Relaxed structures: Ag2La4HgSn

The amount of Cd in Ag2La4HgSn was varied, by putting it in place of one Ag atom (site 2 of 2) in cells of 32 and 16 atoms. In each cell the atoms and the lattice relaxed.

Ag2La4HgSn (Pmmm), relaxed in AM05 (SIESTA):
{"group": "Pmmm", "cell": {"a": 3.636, "b": 7.527, "c": 7.982}, "sites": [["Ag", "1c", 0, 0, 0.5], ["Ag", "1g", 0, 0.5, 0.5], ["Hg", "1e", 0, 0.5, 0], ["La", "4v", 0.5, 0.2523, 0.258], ["Sn", "1a", 0, 0, 0]]}

Cd substituting for Ag (site 2 of 2) in Ag2La4HgSn (Pmmm), 12.5% Cd, relaxed in r2SCAN (our DFT code):
{"group": "Fmmm", "cell": {"a": 15.296, "b": 15.512, "c": 15.763}, "sites": [["Ag", "4a", 0, 0, 0], ["Ag", "8e", 0.25, 0.25, 0], ["Ag", "8g", 0.2472, 0, 0.5], ["Ag", "8h", 0, 0.245, 0.5], ["Cd", "4b", 0, 0, 0.5], ["Hg", "8d", 0.25, 0, 0.25], ["Hg", "8i", 0, 0, 0.2542], ["La", "32p", 0.1238, 0.1244, 0.1213], ["La", "32p", 0.1276, 0.1268, 0.3768], ["Sn", "8c", 0, 0.25, 0.25], ["Sn", "8f", 0.25, 0.25, 0.25]]}

Cd substituting for Ag (site 2 of 2) in Ag2La4HgSn (Pmmm), 12.5% Cd, relaxed in PBEsol (our DFT code):
{"group": "Fmmm", "cell": {"a": 14.841, "b": 15.29, "c": 15.654}, "sites": [["Ag", "4a", 0, 0, 0], ["Ag", "8e", 0.25, 0.25, 0], ["Ag", "8g", 0.2461, 0, 0.5], ["Ag", "8h", 0, 0.2448, 0.5], ["Cd", "4b", 0, 0, 0.5], ["Hg", "8d", 0.25, 0, 0.25], ["Hg", "8i", 0, 0, 0.2543], ["La", "32p", 0.1237, 0.1244, 0.1205], ["La", "32p", 0.1277, 0.127, 0.3772], ["Sn", "8c", 0, 0.25, 0.25], ["Sn", "8f", 0.25, 0.25, 0.25]]}

Cd substituting for Ag (site 2 of 2) in Ag2La4HgSn (Pmmm), 12.5% Cd, relaxed in AM05 (SIESTA):
{"group": "Fmmm", "cell": {"a": 14.614, "b": 15.126, "c": 15.925}, "sites": [["Ag", "4a", 0, 0, 0], ["Ag", "8e", 0.25, 0.25, 0], ["Ag", "8g", 0.2456, 0, 0.5], ["Ag", "8h", 0, 0.2453, 0.5], ["Cd", "4b", 0, 0, 0.5], ["Hg", "8d", 0.25, 0, 0.25], ["Hg", "8i", 0, 0, 0.2532], ["La", "32p", 0.124, 0.1232, 0.1204], ["La", "32p", 0.1273, 0.1258, 0.3774], ["Sn", "8c", 0, 0.25, 0.25], ["Sn", "8f", 0.25, 0.25, 0.25]]}

Cd substituting for Ag (site 2 of 2) in Ag2La4HgSn (Pmmm), 25% Cd, relaxed in r2SCAN (our DFT code):
{"group": "Cmmm", "cell": {"a": 7.777, "b": 15.686, "c": 7.727}, "sites": [["Ag", "2a", 0, 0, 0], ["Ag", "2b", 0, 0.5, 0], ["Ag", "2d", 0, 0, 0.5], ["Cd", "2c", 0, 0.5, 0.5], ["Hg", "4j", 0, 0.2539, 0.5], ["La", "16r", 0.246, 0.1231, 0.2474], ["Sn", "4i", 0, 0.252, 0]]}

Cd substituting for Ag (site 2 of 2) in Ag2La4HgSn (Pmmm), 25% Cd, relaxed in PBEsol (our DFT code):
{"group": "Cmmm", "cell": {"a": 7.499, "b": 15.639, "c": 7.627}, "sites": [["Ag", "2a", 0, 0, 0], ["Ag", "2b", 0, 0.5, 0], ["Ag", "2c", 0, 0.5, 0.5], ["Cd", "2d", 0, 0, 0.5], ["Hg", "4j", 0, 0.2458, 0.5], ["La", "16r", 0.2454, 0.3775, 0.2472], ["Sn", "4i", 0, 0.2479, 0]]}

Cd substituting for Ag (site 2 of 2) in Ag2La4HgSn (Pmmm), 25% Cd, relaxed in AM05 (SIESTA) (doubtful: it relaxed to a cell whose proportions differ from the given one's by over 8%):
{"group": "Cmmm", "cell": {"a": 7.31, "b": 16.003, "c": 7.565}, "sites": [["Ag", "2a", 0, 0, 0], ["Ag", "2b", 0, 0.5, 0], ["Ag", "2c", 0, 0.5, 0.5], ["Cd", "2d", 0, 0, 0.5], ["Hg", "4j", 0, 0.2467, 0.5], ["La", "16r", 0.2456, 0.3778, 0.2501], ["Sn", "4i", 0, 0.248, 0]]}
